Relaxed structures: BiSb3SeTe5

In BiSb3SeTe5, one Se atom in 4 was replaced by N, P or Cl. All runs used one cell of 40 atoms, in which the atoms and the lattice relaxed.

BiSb3SeTe5 (R3m), relaxed in r2SCAN+D3(BJ):
{"group": "R3m", "cell": {"a": 4.265, "c": 61.326}, "sites": [["Bi", "3a", 0, 0, 0.1979], ["Sb", "3a", 0, 0, 0.3037], ["Sb", "3a", 0, 0, 0.7017], ["Sb", "3a", 0, 0, 0.7981], ["Se", "3a", 0, 0, 0.3915], ["Te", "3a", 0, 0, 0.003], ["Te", "3a", 0, 0, 0.1039], ["Te", "3a", 0, 0, 0.4973], ["Te", "3a", 0, 0, 0.6091], ["Te", "3a", 0, 0, 0.8937]]}

N substituting for Se in BiSb3SeTe5 (R3m), 1 in 4, relaxed in r2SCAN+D3(BJ):
{"group": "R3m", "cell": {"a": 8.482, "c": 60.864}, "sites": [["Bi", "3a", 0, 0, 0.3015], ["Bi", "9b", 0.001, 0.5005, 0.3022], ["N", "3a", 0, 0, 0.1194], ["Sb", "3a", 0, 0, 0.1945], ["Sb", "3a", 0, 0, 0.7028], ["Sb", "3a", 0, 0, 0.7929], ["Sb", "9b", 0.0019, 0.501, 0.7031], ["Sb", "9b", 0.011, 0.5055, 0.1961], ["Sb", "9b", 0.0562, 0.5281, 0.7967], ["Se", "9b", 0.1734, 0.3467, 0.4394], ["Te", "3a", 0, 0, 0.003], ["Te", "3a", 0, 0, 0.3977], ["Te", "3a", 0, 0, 0.4962], ["Te", "3a", 0, 0, 0.6059], ["Te", "3a", 0, 0, 0.8907], ["Te", "9b", 0.0012, 0.5006, 0.6057], ["Te", "9b", 0.0017, 0.5009, 0.4968], ["Te", "9b", 0.1671, 0.3343, 0.3365], ["Te", "9b", 0.1674, 0.3348, 0.2243], ["Te", "9b", 0.169, 0.3379, 0.7309]]}

N substituting for Se in BiSb3SeTe5 (R3m), 1 in 4, relaxed in PBE+D3(BJ):
{"group": "R3m", "cell": {"a": 8.439, "c": 59.198}, "sites": [["Bi", "3a", 0, 0, 0.3009], ["Bi", "9b", 0.0004, 0.5002, 0.3012], ["N", "3a", 0, 0, 0.1172], ["Sb", "3a", 0, 0, 0.1965], ["Sb", "3a", 0, 0, 0.7043], ["Sb", "3a", 0, 0, 0.7943], ["Sb", "9b", 0.0014, 0.5007, 0.7038], ["Sb", "9b", 0.0103, 0.5051, 0.1963], ["Sb", "9b", 0.0521, 0.526, 0.7955], ["Se", "9b", 0.1709, 0.3417, 0.4384], ["Te", "3a", 0, 0, 0.0029], ["Te", "3a", 0, 0, 0.3995], ["Te", "3a", 0, 0, 0.4949], ["Te", "3a", 0, 0, 0.6035], ["Te", "3a", 0, 0, 0.8919], ["Te", "9b", 0.0012, 0.5006, 0.6034], ["Te", "9b", 0.0024, 0.5012, 0.4969], ["Te", "9b", 0.1672, 0.3344, 0.3365], ["Te", "9b", 0.1675, 0.3349, 0.2264], ["Te", "9b", 0.1695, 0.3391, 0.733]]}

P substituting for Se in BiSb3SeTe5 (R3m), 1 in 4, relaxed in r2SCAN+D3(BJ):
{"group": "R3m", "cell": {"a": 8.477, "c": 61.084}, "sites": [["Bi", "3a", 0, 0, 0.1976], ["Bi", "9b", 0.0003, 0.5002, 0.1977], ["P", "3a", 0, 0, 0.3922], ["Sb", "3a", 0, 0, 0.3036], ["Sb", "3a", 0, 0, 0.7029], ["Sb", "3a", 0, 0, 0.7965], ["Sb", "9b", 0.1668, 0.3335, 0.1304], ["Sb", "9b", 0.169, 0.338, 0.6377], ["Sb", "9b", 0.1761, 0.3522, 0.0368], ["Se", "9b", 0.0059, 0.5029, 0.393], ["Te", "3a", 0, 0, 0.0023], ["Te", "3a", 0, 0, 0.1026], ["Te", "3a", 0, 0, 0.4966], ["Te", "3a", 0, 0, 0.6092], ["Te", "3a", 0, 0, 0.8938], ["Te", "9b", 0.0005, 0.5003, 0.4966], ["Te", "9b", 0.0011, 0.5006, 0.6091], ["Te", "9b", 0.0013, 0.5006, 0.0035], ["Te", "9b", 0.002, 0.501, 0.1023], ["Te", "9b", 0.1667, 0.3334, 0.2272]]}

P substituting for Se in BiSb3SeTe5 (R3m), 1 in 4, relaxed in PBE+D3(BJ):
{"group": "R3m", "cell": {"a": 8.455, "c": 59.305}, "sites": [["Bi", "3a", 0, 0, 0.6984], ["Bi", "9b", 0.0006, 0.5003, 0.6987], ["P", "3a", 0, 0, 0.8944], ["Sb", "3a", 0, 0, 0.2026], ["Sb", "3a", 0, 0, 0.2953], ["Sb", "3a", 0, 0, 0.8021], ["Sb", "9b", 0.1667, 0.3334, 0.6297], ["Sb", "9b", 0.1688, 0.3377, 0.137], ["Sb", "9b", 0.1749, 0.3498, 0.5377], ["Se", "9b", 0.003, 0.5015, 0.8945], ["Te", "3a", 0, 0, 0.1075], ["Te", "3a", 0, 0, 0.3962], ["Te", "3a", 0, 0, 0.5029], ["Te", "3a", 0, 0, 0.6008], ["Te", "3a", 0, 0, 0.9968], ["Te", "9b", 0.0001, 0.5, 0.3962], ["Te", "9b", 0.0013, 0.5007, 0.9966], ["Te", "9b", 0.0016, 0.5008, 0.5034], ["Te", "9b", 0.0016, 0.5008, 0.1069], ["Te", "9b", 0.004, 0.502, 0.6003]]}

Cl substituting for Se in BiSb3SeTe5 (R3m), 1 in 4, relaxed in r2SCAN+D3(BJ):
{"group": "R3m", "cell": {"a": 8.609, "c": 60.636}, "sites": [["Bi", "3a", 0, 0, 0.3023], ["Bi", "9b", 0.1668, 0.3335, 0.6351], ["Cl", "3a", 0, 0, 0.1082], ["Sb", "3a", 0, 0, 0.1978], ["Sb", "3a", 0, 0, 0.7023], ["Sb", "3a", 0, 0, 0.8007], ["Sb", "9b", 0.1668, 0.3336, 0.0351], ["Sb", "9b", 0.1707, 0.3413, 0.5298], ["Sb", "9b", 0.1759, 0.3518, 0.1316], ["Se", "9b", 0.013, 0.5065, 0.1088], ["Te", "3a", 0, 0, 0.0022], ["Te", "3a", 0, 0, 0.3957], ["Te", "3a", 0, 0, 0.4957], ["Te", "3a", 0, 0, 0.6059], ["Te", "3a", 0, 0, 0.8914], ["Te", "9b", 0.0033, 0.5017, 0.497], ["Te", "9b", 0.1667, 0.3334, 0.7294], ["Te", "9b", 0.167, 0.3339, 0.3358], ["Te", "9b", 0.1672, 0.3344, 0.2239], ["Te", "9b", 0.1672, 0.3344, 0.9394]]}

Cl substituting for Se in BiSb3SeTe5 (R3m), 1 in 4, relaxed in PBE+D3(BJ):
{"group": "R3m", "cell": {"a": 8.591, "c": 58.622}, "sites": [["Bi", "3a", 0, 0, 0.3014], ["Bi", "9b", 0.0002, 0.5001, 0.3008], ["Cl", "3a", 0, 0, 0.1076], ["Sb", "3a", 0, 0, 0.1971], ["Sb", "3a", 0, 0, 0.703], ["Sb", "3a", 0, 0, 0.7979], ["Sb", "9b", 0.1667, 0.3334, 0.036], ["Sb", "9b", 0.1696, 0.3392, 0.5313], ["Sb", "9b", 0.1735, 0.347, 0.1316], ["Se", "9b", 0.0063, 0.5032, 0.1068], ["Te", "3a", 0, 0, 0.002], ["Te", "3a", 0, 0, 0.3979], ["Te", "3a", 0, 0, 0.4961], ["Te", "3a", 0, 0, 0.6033], ["Te", "3a", 0, 0, 0.8939], ["Te", "9b", 0.0003, 0.5002, 0.8928], ["Te", "9b", 0.0024, 0.5012, 0.4969], ["Te", "9b", 0.1667, 0.3335, 0.7313], ["Te", "9b", 0.1672, 0.3343, 0.3356], ["Te", "9b", 0.1675, 0.3351, 0.9368]]}
